Crystal record: Ba2Mg6Si2Ge (Cm)

Ba2Mg6Si2Ge was modelled from Ba2Mg6Ge3 (P-62m) by replacing 66.7% of the Ge by Si in an ordered pattern, then rearranging the Si and Ge atoms into a pattern of space group Cm.

How was it computed?
VASP relaxed the cell in r2SCAN, with PBE PAW potentials (Mg, Si, Ge_d, Ba_sv_GW), a 520 eV cutoff, Gaussian smearing of 0.1 eV. That geometry also served for the hybrid HSE06 (VASP).

Computing times, on virtual CPUs of a shared Intel Xeon server
Method | k-points | One run
r2SCAN (VASP) | 4×4×4 | 3.9 min on 16 CPUs
r2SCAN-L (VASP) | 4×4×4 | 20 min on 8 CPUs
HSE06 (VASP) | 4×4×4 | 44 min on 16 CPUs
One run is the wall time to compute the 22-atom cell from scratch, at fixed geometry with those k-points, plus any analysis of its bands, orbitals and charges, which differs between methods. HSE06 (VASP) takes its exact exchange from every second k-point along each axis.

HSE06 tends to make a metal's bands too wide and its moments too large, so a GGA is often nearer to measurement. The density of states is a broadened average over interpolated bands, and can be 20% or more from the value at the Fermi level itself. The k-mesh alone can make changes of about 3% in the density of states, so its trend here is hardly resolved.

Where are the atoms?
Monoclinic, Cm (No. 8), with a = 16.925 Å, b = 9.219 Å, c = 8.464 Å, β = 120.0°
Mg 4b (0.1484, 0.250, 0.000), 4b (0.2502, 0.249, 0.797), 4b (0.3515, 0.251, 0.203), 2a (0.8993, 0, 0.002), 2a (0.3985, 0, 0.998), 2a (0.2493, 0, 0.296), 2a (0.7500, 0, 0.294), 2a (0.6027, 0, 0.707), 2a (0.1016, 0, 0.703)
Si 2a (0.0675, 0, 0.000), 2a (0.5676, 0, 0.000), 2a (0.2499, 0, 0.635), 2a (0.9327, 0, 0.365)
Ge 2a (0.7504, 0, 0.634), 2a (0.4333, 0, 0.366)
Ba 4b (0.4168, 0.250, 0.667), 4b (0.0836, 0.250, 0.334)

What does the calculation predict?
Formation energy (eV/atom): r2SCAN gives −0.316
Volume per atom (Å³): r2SCAN gives 26.00
Density of states within 0.4 eV of E_F (states/eV per atom): r2SCAN gives 0.36, HSE06 gives 0.30

It has no band gap in r2SCAN, and the states at the Fermi level are mainly Si p, Mg p and Ge p. It has none in HSE06 either.

What is known of its stability?
At 0 K, the machine-learned potential PET-OMat-S finds no imaginary vibration in a supercell of 44 atoms.